Relaxed structures: YVO4

In YVO4, a fraction x of the Y atoms was replaced by La. Every composition used one cell of 12 atoms with 2 of these sites, and the atoms and the lattice relaxed.

LaYV2O8 (I-4m2), relaxed in r2SCAN (VASP):
{"group": "I-4m2", "cell": {"a": 7.301, "c": 6.422}, "sites": [["La", "2c", 0, 0.5, 0.25], ["O", "8i", 0, 0.1764, 0.3244], ["O", "8i", 0, 0.3147, 0.9149], ["V", "2b", 0, 0, 0.5], ["V", "2d", 0, 0.5, 0.75], ["Y", "2a", 0, 0, 0]]}
